Crystal record: Cs2InCl5 (P4/mmm)

The starting structure is a calculated one, made by putting other elements into a structure from the Materials Project or the Crystallography Open Database and relaxing it with the learned potential PET-OMat.

Method
We optimised the atoms and lattice with plane-wave r2SCAN in our DFT code, keeping the symmetry. For comparison we relaxed it with the hybrid HSE06 (our DFT code) and PBEsol (our DFT code).

Computing times, on virtual CPUs of a shared AMD EPYC server
Method | k-points | One run
r2SCAN (our DFT code) | 4×4×5 | 53 s on 1 CPU
PBEsol (our DFT code) | 4×4×5 | 21 s on 1 CPU
r2SCAN+D3(BJ) (our DFT code) | 4×4×5 | 26 s on 1 CPU
MS0 (VASP) | 4×4×5 | not given
DD-RSH-CAM (our DFT code) | 2×2×3 | 50 s on 1 CPU
HSE06 (our DFT code) | 2×2×3 | 52 s on 1 CPU
One run is the wall time to compute the 8-atom cell from scratch, at fixed geometry with those k-points, plus any analysis of its bands, orbitals and charges, which differs between methods. One run of DD-RSH-CAM (our DFT code) leaves out the run for its permittivity. Semilocal runs correct the energies, forces and stresses of HSE06 (our DFT code) for a coarse k-mesh, and a single run's time leaves them out.

The HSE06 k-mesh is coarse, which can put its gap about 0.05 eV off.

Structure
The crystal is tetragonal (P4/mmm). Its primitive cell in POSCAR format:
Cs2InCl5
1.0
7.4591 0 0
0 7.4591 0
0 0 5.1921
Cl In Cs
5 1 2
Direct
0 0 0.5
0.2364 0.2364 0
0.7636 0.7636 0
0.7636 0.2364 0
0.2364 0.7636 0
0 0 0
0 0.5 0.5
0.5 0 0.5

In has 6 Cl at 2.49 to 2.60 Å.

Properties
Band gap (eV): r2SCAN gives 3.50, HSE06 gives 4.39, PBEsol gives 2.89
Formation energy (eV/atom): r2SCAN gives −1.916, HSE06 gives −1.751, PBEsol gives −1.685
Volume per atom (Å³): r2SCAN gives 36.11, HSE06 gives 37.32, PBEsol gives 34.80
Mean static permittivity: r2SCAN gives 6.5, PBEsol gives 7.7
Bulk modulus (GPa): HSE06 gives 10, PBEsol gives 12
Harmonic-mean electron mass (m_e): r2SCAN gives 0.655, HSE06 gives 0.621, PBEsol gives 0.619

In r2SCAN the gap is nearly direct; the valence edge is mainly Cl p; the conduction edge is mainly In s and Cl p. The hybrid DD-RSH-CAM in our DFT code disagrees on the band gap, giving 6.66 eV.

Stability
At 0 K, r2SCAN finds no imaginary vibration at the zone centre, though the machine-learned potential PET-OMat-S finds a vibration that is very soft or unstable.